Computed properties of TaRuZn2 (Fm-3m)

This crystal was derived from ScRuGa2 (Fm-3m) by replacing Ga by Zn, then replacing Sc by Ta.

PBE: plane-wave DFT (our DFT code), gave the structure
MACE-MPA-0: machine-learned potential, relaxed for itself
PBEsol: plane-wave DFT (VASP), relaxed for itself

Computing times, on virtual CPUs of a shared Intel Xeon (Granite Rapids) server
Method | k-points | One run
PBE (our DFT code) | 11×11×11 | 16 s on 1 CPU
PBEsol (VASP) | 11×11×11 | not given
r2SCAN (GPAW) | 11×11×11 | not given
MACE-MPA-0 | n/a | under 1 s on 1 CPU
One run is the wall time to compute the 4-atom cell from scratch, at fixed geometry with those k-points, plus any analysis of its bands, orbitals and charges, which differs between methods.

A machine-learned potential finds that this structure, once disturbed, distorts and gains at least 169 meV per atom. The density of states is a broadened average over interpolated bands, and can be 20% or more from the value at the Fermi level itself. The Fermi velocity is from interpolated bands, which at times puts it 10 to 20% too low.

The crystal is cubic (Fm-3m). Its primitive cell in POSCAR format:
TaRuZn2
1.0
0 3.0824 3.0824
3.0824 0 3.0824
3.0824 3.0824 0
Ta Zn Ru
1 2 1
Direct
0 0 0
0.25 0.25 0.25
0.75 0.75 0.75
0.5 0.5 0.5

Property | Method and value
Formation energy (eV/atom) | PBE gives 0.086, MACE-MPA-0 gives 0.101, PBEsol gives 0.082
Volume per atom (Å³) | PBE gives 14.64, MACE-MPA-0 gives 14.74, PBEsol gives 14.10
Density of states at E_F (states/eV per atom) | PBE gives 0.43, PBEsol gives 0.41
Highest phonon at Γ (cm⁻¹) | PBE gives 233, MACE-MPA-0 gives 210, PBEsol gives 245
Mean Fermi velocity (10⁵ m/s) | PBE gives 4.9, PBEsol gives 5.2

It has no band gap in PBE, and the states at the Fermi level are mainly Ru d and Ta d.

At 0 K, PBE finds it unstable against strain. In PBE it is unstable against its elements.